Relaxed structures: Ti2TaZn

Films of Ti2TaZn with (110) faces were cut to different thicknesses. Each has the bulk's composition, and bare surfaces. The in-plane lattice was held at the bulk's, and all atoms relaxed.

Ti2TaZn (P4/mmm), relaxed in r2SCAN (VASP):
{"group": "P4/mmm", "cell": {"a": 3.205, "c": 6.451}, "sites": [["Ta", "1c", 0.5, 0.5, 0], ["Ti", "2g", 0, 0, 0.2548], ["Zn", "1d", 0.5, 0.5, 0.5]]}

The (110) surface of Ti2TaZn (P4/mmm), 4.5 Å film, relaxed in r2SCAN (VASP):
8
Lattice="6.4497 0 0 0 4.532 0 0 0 15.275" pbc="T T F"
Ti 1.536 2.266 6.495
Ti 4.913 2.266 6.495
Ta 0 0 6.659
Zn 3.225 0 6.666
Ta 0 2.266 8.616
Zn 3.225 2.266 8.609
Ti 1.536 0 8.78
Ti 4.913 0 8.78

The (110) surface of Ti2TaZn (P4/mmm), 4.5 Å film, relaxed in PBEsol (Quantum ESPRESSO):
8
Lattice="6.152 0 0 0 4.5613 0 0 0 15.275" pbc="T T F"
Ti 1.482 2.281 6.468
Ti 4.67 2.281 6.468
Zn 3.076 0 6.628
Ta 0 0 6.682
Ta 0 2.281 8.593
Zn 3.076 2.281 8.647
Ti 1.482 0 8.807
Ti 4.67 0 8.807

The (110) surface of Ti2TaZn (P4/mmm), 6.8 Å film, relaxed in r2SCAN (VASP):
12
Lattice="6.4497 0 0 0 4.532 0 0 0 17.5499" pbc="T T F"
Ti 1.544 2.266 6.535
Ti 4.906 2.266 6.535
Ta 0 0 6.582
Zn 3.225 0 6.598
Ti 1.583 0 8.775
Ti 4.867 0 8.775
Ta 0 2.266 8.775
Zn 3.225 2.266 8.775
Ta 0 0 10.968
Zn 3.225 0 10.951
Ti 1.544 2.266 11.015
Ti 4.906 2.266 11.015

The (110) surface of Ti2TaZn (P4/mmm), 6.8 Å film, relaxed in PBEsol (Quantum ESPRESSO):
12
Lattice="6.152 0 0 0 4.5613 0 0 0 17.5499" pbc="T T F"
Ti 1.482 2.281 6.515
Ti 4.67 2.281 6.515
Ta 0 0 6.587
Zn 3.076 0 6.557
Ti 1.515 0 8.775
Ti 4.637 0 8.775
Ta 0 2.281 8.775
Zn 3.076 2.281 8.775
Ta 0 0 10.962
Zn 3.076 0 10.993
Ti 1.482 2.281 11.035
Ti 4.67 2.281 11.035

The (110) surface of Ti2TaZn (P4/mmm), 9.1 Å film, relaxed in r2SCAN (VASP):
16
Lattice="6.4497 0 0 0 4.532 0 0 0 19.8249" pbc="T T F"
Ti 1.526 2.266 6.46
Ti 4.924 2.266 6.46
Zn 3.225 0 6.622
Ta 0 0 6.727
Zn 3.225 2.266 8.599
Ta 0 2.266 8.703
Ti 1.681 0 8.879
Ti 4.769 0 8.879
Ti 1.681 2.266 10.946
Ti 4.769 2.266 10.946
Ta 0 0 11.122
Zn 3.225 0 11.226
Ta 0 2.266 13.098
Zn 3.225 2.266 13.203
Ti 1.526 0 13.365
Ti 4.924 0 13.365

The (110) surface of Ti2TaZn (P4/mmm), 9.1 Å film, relaxed in PBEsol (Quantum ESPRESSO):
16
Lattice="6.152 0 0 0 4.5613 0 0 0 19.8249" pbc="T T F"
Ti 1.477 2.281 6.488
Ti 4.675 2.281 6.488
Zn 3.076 0 6.564
Ta 0 0 6.65
Ta 0 2.281 8.724
Zn 3.076 2.281 8.689
Ti 1.558 0 8.823
Ti 4.594 0 8.823
Ti 1.558 2.281 11.001
Ti 4.594 2.281 11.001
Ta 0 0 11.101
Zn 3.076 0 11.136
Ta 0 2.281 13.175
Ti 1.477 0 13.337
Ti 4.675 0 13.337
Zn 3.076 2.281 13.261
